Relaxed structures: Ta4W3

In Ta4W3, one Ta atom in 16 (next to 4 Ta and 4 W) was replaced by Zr or Hf. All runs used one cell of 28 atoms, in which the atoms and the lattice relaxed.

Ta4W3 (R-3m), relaxed in r2SCAN:
{"group": "R-3m", "cell": {"a": 4.568, "c": 19.657}, "sites": [["Ta", "6c", 0, 0, 0.2859], ["Ta", "6c", 0, 0, 0.4298], ["W", "3a", 0, 0, 0], ["W", "6c", 0, 0, 0.1426]]}

Ta4W3 (R-3m), relaxed in PBEsol:
{"group": "R-3m", "cell": {"a": 4.542, "c": 19.561}, "sites": [["Ta", "6c", 0, 0, 0.2858], ["Ta", "6c", 0, 0, 0.4297], ["W", "3a", 0, 0, 0], ["W", "6c", 0, 0, 0.1427]]}

Ta4W3 (R-3m), relaxed in r2SCAN+SOC:
{"group": "R-3m", "cell": {"a": 4.57, "c": 19.649}, "sites": [["Ta", "6c", 0, 0, 0.2859], ["Ta", "6c", 0, 0, 0.4298], ["W", "3a", 0, 0, 0], ["W", "6c", 0, 0, 0.1426]]}

Ta4W3 (R-3m), relaxed in HSE06:
{"group": "R-3m", "cell": {"a": 4.561, "c": 19.697}, "sites": [["Ta", "6c", 0, 0, 0.2861], ["Ta", "6c", 0, 0, 0.4299], ["W", "3a", 0, 0, 0], ["W", "6c", 0, 0, 0.1427]]}

Zr substituting for Ta (next to 4 Ta and 4 W) in Ta4W3 (R-3m), 1 in 16, relaxed in r2SCAN:
{"group": "R3m", "cell": {"a": 9.166, "c": 19.677}, "sites": [["Ta", "3a", 0, 0, 0.2857], ["Ta", "3a", 0, 0, 0.4299], ["Ta", "3a", 0, 0, 0.5687], ["Ta", "9b", 0, 0.5, 0.57], ["Ta", "9b", 0.0001, 0.5001, 0.714], ["Ta", "9b", 0.0004, 0.5002, 0.2859], ["Ta", "9b", 0.168, 0.3359, 0.7635], ["W", "3a", 0, 0, 0.1425], ["W", "3a", 0, 0, 0.8596], ["W", "3a", 0, 0, 0.9998], ["W", "9b", 0.0006, 0.5003, 0.1429], ["W", "9b", 0.0046, 0.5023, 0.9994], ["W", "9b", 0.1668, 0.3335, 0.1907], ["Zr", "3a", 0, 0, 0.7145]]}

Zr substituting for Ta (next to 4 Ta and 4 W) in Ta4W3 (R-3m), 1 in 16, relaxed in PBEsol:
{"group": "R3m", "cell": {"a": 9.108, "c": 19.586}, "sites": [["Ta", "3a", 0, 0, 0.2857], ["Ta", "3a", 0, 0, 0.4298], ["Ta", "3a", 0, 0, 0.569], ["Ta", "9b", 0, 0.5, 0.5701], ["Ta", "9b", 0, 0.5, 0.7141], ["Ta", "9b", 0.0002, 0.5001, 0.2858], ["Ta", "9b", 0.1679, 0.3357, 0.7634], ["W", "3a", 0, 0, 0.1426], ["W", "3a", 0, 0, 0.8592], ["W", "3a", 0, 0, 0.9998], ["W", "9b", 0.0007, 0.5003, 0.143], ["W", "9b", 0.0041, 0.502, 0.9994], ["W", "9b", 0.1667, 0.3335, 0.1907], ["Zr", "3a", 0, 0, 0.7145]]}

Zr substituting for Ta (next to 4 Ta and 4 W) in Ta4W3 (R-3m), 1 in 16, relaxed in r2SCAN+SOC:
{"group": "R3m", "cell": {"a": 9.166, "c": 19.681}, "sites": [["Ta", "3a", 0, 0, 0.2857], ["Ta", "3a", 0, 0, 0.4298], ["Ta", "3a", 0, 0, 0.5687], ["Ta", "9b", 0, 0.5, 0.57], ["Ta", "9b", 0.0002, 0.5001, 0.7141], ["Ta", "9b", 0.0003, 0.5001, 0.2859], ["Ta", "9b", 0.1679, 0.3357, 0.7635], ["W", "3a", 0, 0, 0.1426], ["W", "3a", 0, 0, 0.8596], ["W", "3a", 0, 0, 0.9999], ["W", "9b", 0.0007, 0.5003, 0.1429], ["W", "9b", 0.0047, 0.5023, 0.9993], ["W", "9b", 0.1668, 0.3335, 0.1908], ["Zr", "3a", 0, 0, 0.7144]]}

Zr substituting for Ta (next to 4 Ta and 4 W) in Ta4W3 (R-3m), 1 in 16, relaxed in HSE06:
{"group": "R3m", "cell": {"a": 9.163, "c": 19.653}, "sites": [["Ta", "3a", 0, 0, 0.2858], ["Ta", "3a", 0, 0, 0.4299], ["Ta", "3a", 0, 0, 0.5686], ["Ta", "9b", 0, 0.5, 0.57], ["Ta", "9b", 0.0003, 0.5001, 0.714], ["Ta", "9b", 0.0008, 0.5004, 0.2861], ["Ta", "9b", 0.1678, 0.3356, 0.7635], ["W", "3a", 0, 0, 0.1425], ["W", "3a", 0, 0, 0.8597], ["W", "3a", 0, 0, 0.9998], ["W", "9b", 0.0003, 0.5002, 0.1427], ["W", "9b", 0.0047, 0.5024, 0.9994], ["W", "9b", 0.1668, 0.3336, 0.1908], ["Zr", "3a", 0, 0, 0.7145]]}

Hf substituting for Ta (next to 4 Ta and 4 W) in Ta4W3 (R-3m), 1 in 16, relaxed in r2SCAN:
{"group": "R3m", "cell": {"a": 9.167, "c": 19.65}, "sites": [["Hf", "3a", 0, 0, 0.7143], ["Ta", "3a", 0, 0, 0.2857], ["Ta", "3a", 0, 0, 0.4297], ["Ta", "3a", 0, 0, 0.5686], ["Ta", "9b", 0.0001, 0.5, 0.7141], ["Ta", "9b", 0.0003, 0.5001, 0.5702], ["Ta", "9b", 0.0014, 0.5007, 0.2862], ["Ta", "9b", 0.1681, 0.3361, 0.7635], ["W", "3a", 0, 0, 0.1427], ["W", "3a", 0, 0, 0.8594], ["W", "3a", 0, 0, 0.9999], ["W", "9b", 0.004, 0.502, 0.9994], ["W", "9b", 0.1668, 0.3337, 0.1907], ["W", "9b", 0.167, 0.3339, 0.4759]]}

Hf substituting for Ta (next to 4 Ta and 4 W) in Ta4W3 (R-3m), 1 in 16, relaxed in PBEsol:
{"group": "R3m", "cell": {"a": 9.11, "c": 19.561}, "sites": [["Hf", "3a", 0, 0, 0.7143], ["Ta", "3a", 0, 0, 0.2857], ["Ta", "3a", 0, 0, 0.4297], ["Ta", "3a", 0, 0, 0.5688], ["Ta", "9b", 0, 0.5, 0.7141], ["Ta", "9b", 0.0002, 0.5001, 0.5703], ["Ta", "9b", 0.0012, 0.5006, 0.286], ["Ta", "9b", 0.168, 0.336, 0.7634], ["W", "3a", 0, 0, 0.1427], ["W", "3a", 0, 0, 0.8591], ["W", "3a", 0, 0, 0.9999], ["W", "9b", 0.0037, 0.5019, 0.9995], ["W", "9b", 0.1668, 0.3336, 0.1906], ["W", "9b", 0.1669, 0.3337, 0.476]]}

Hf substituting for Ta (next to 4 Ta and 4 W) in Ta4W3 (R-3m), 1 in 16, relaxed in r2SCAN+SOC:
{"group": "R3m", "cell": {"a": 9.166, "c": 19.657}, "sites": [["Hf", "3a", 0, 0, 0.7142], ["Ta", "3a", 0, 0, 0.2856], ["Ta", "3a", 0, 0, 0.4297], ["Ta", "3a", 0, 0, 0.5685], ["Ta", "9b", 0.0001, 0.5001, 0.7141], ["Ta", "9b", 0.0003, 0.5001, 0.5702], ["Ta", "9b", 0.0015, 0.5007, 0.2861], ["Ta", "9b", 0.168, 0.3361, 0.7635], ["W", "3a", 0, 0, 0], ["W", "3a", 0, 0, 0.1427], ["W", "3a", 0, 0, 0.8594], ["W", "9b", 0.0042, 0.5021, 0.9994], ["W", "9b", 0.1668, 0.3336, 0.1907], ["W", "9b", 0.167, 0.334, 0.4759]]}

Hf substituting for Ta (next to 4 Ta and 4 W) in Ta4W3 (R-3m), 1 in 16, relaxed in HSE06:
{"group": "R3m", "cell": {"a": 9.164, "c": 19.644}, "sites": [["Hf", "3a", 0, 0, 0.7142], ["Ta", "3a", 0, 0, 0.2857], ["Ta", "3a", 0, 0, 0.4297], ["Ta", "3a", 0, 0, 0.5683], ["Ta", "9b", 0.0002, 0.5001, 0.714], ["Ta", "9b", 0.0003, 0.5001, 0.5701], ["Ta", "9b", 0.0019, 0.501, 0.2863], ["Ta", "9b", 0.168, 0.3361, 0.7636], ["W", "3a", 0, 0, 0.1426], ["W", "3a", 0, 0, 0.8597], ["W", "3a", 0, 0, 0], ["W", "9b", 0.0044, 0.5022, 0.9994], ["W", "9b", 0.1669, 0.3338, 0.1908], ["W", "9b", 0.1671, 0.3342, 0.4757]]}
